Relaxed structures: MgPdSb

In MgPdSb, a fraction x of the Pd atoms was replaced by Ag. Every composition used one cell of 12 atoms with 4 of these sites, and the atoms and the lattice relaxed.

Mg2AgPdSb2 (P-4m2), relaxed in PBEsol (VASP):
{"group": "P-4m2", "cell": {"a": 4.483, "c": 6.406}, "sites": [["Ag", "1c", 0.5, 0.5, 0.5], ["Mg", "2g", 0, 0.5, 0.7615], ["Pd", "1a", 0, 0, 0], ["Sb", "2g", 0, 0.5, 0.2419]]}

Mg2AgPdSb2 (P-4m2), relaxed in LDA (Quantum ESPRESSO):
{"group": "P-4m2", "cell": {"a": 4.438, "c": 6.343}, "sites": [["Ag", "1c", 0.5, 0.5, 0.5], ["Mg", "2g", 0, 0.5, 0.7614], ["Pd", "1a", 0, 0, 0], ["Sb", "2g", 0, 0.5, 0.2427]]}
